Relaxed structures: NaNbO3

The crystal structure of NaNbO3 was changed from Pm-3m to R-3 or R3c. The composition was held, and the atoms and the lattice relaxed within each structure's symmetry.

NaNbO3 (Pm-3m), unstable to distortion according to a learned potential, relaxed in PBEsol (GPAW):
{"group": "Pm-3m", "cell": {"a": 3.936}, "sites": [["Na", "1a", 0, 0, 0], ["Nb", "1b", 0.5, 0.5, 0.5], ["O", "3c", 0, 0.5, 0.5]]}
